Computed properties of Al2CoCu2 (I4/mmm)

This crystal was built from Ti2CoCu2 (I4/mmm) by replacing Ti by Al.

Method
VASP relaxed the cell in PBEsol, with PBE PAW potentials (Al, Co, Cu), a 500 eV cutoff, Gaussian smearing of 0.1 eV. That geometry also served for MS-PBEl (VASP). A copy was also relaxed with the machine-learned potential MACE-MPA-0 and r2SCAN (VASP).

Computing times, on virtual CPUs of a shared Intel Xeon server
Method | k-points | One run
PBEsol (VASP) | 12×12×12 | 4.2 min on 1 CPU
MS-PBEl (VASP) | 12×12×12 | 11 min on 2 CPUs
r2SCAN (VASP) | 12×12×12 | 3.4 min on 8 CPUs
RPA@PBEsol (VASP) | n/a | 2.3 h on 16 CPUs
MACE-MPA-0 | n/a | under 1 s on 1 CPU
One run is the wall time to compute the 5-atom cell from scratch, at fixed geometry with those k-points, plus any analysis of its bands, orbitals and charges, which differs between methods. The RPA's time for a cell covers about twenty starts of its program, on the primitive cell and several k-meshes, which count as one run.

A machine-learned potential finds that this structure, once disturbed, distorts and gains at least 18 meV per atom. MS-PBEl is a meta-GGA “made simple”, meant for molecules on metals. The density of states is a broadened average over interpolated bands, and can be 20% or more from the value at the Fermi level itself. The spins were started parallel, and another order may lie lower.

Properties
Property | PBEsol | MACE-MPA-0 | MS-PBEl | r2SCAN
Formation energy (eV/atom) | −0.374 | −0.367 | n/a | −0.368
Spin moment per atom (μB) | 0.07 | n/a | 0.10 | 0.12
Volume per atom (Å³) | 11.85 | 12.19 | n/a | 11.94
Bulk modulus (GPa) | n/a | 152 | n/a | n/a
Density of states at E_F (states/eV per atom) | 0.34 | n/a | 0.27 | 0.26

It has no band gap in PBEsol. The force field EAM has no result, as it relaxes the crystal to another structure.

Stability
At 0 K, MACE-MPA-0 finds no imaginary vibration in a supercell of 80 atoms. The RPA's numerical error is about 5 meV per atom in a crystal with a clear gap and 15 in one without (40 in a magnetic metal), or at times three times that, so it doesn't resolve smaller differences. Its formation energies count from magnetic elements whose own energies can be 0.1 to 0.2 eV per atom off. In RPA@PBEsol (VASP), at the PBEsol geometry and so with some strain energy, this crystal's formation energy from the elements is −0.325 eV/atom.

Structure
The crystal is tetragonal (I4/mmm). Its primitive cell in extended XYZ format, in Å:
5
Lattice="0 -2.926 0 -2.926 0 0 -1.463 1.463 -6.9179" pbc="T T T"
Al -1.463 -1.463 -1.352
Al -2.926 0 -5.566
Co 0 0 0
Cu -1.463 -1.463 -4.151
Cu -2.926 0 -2.767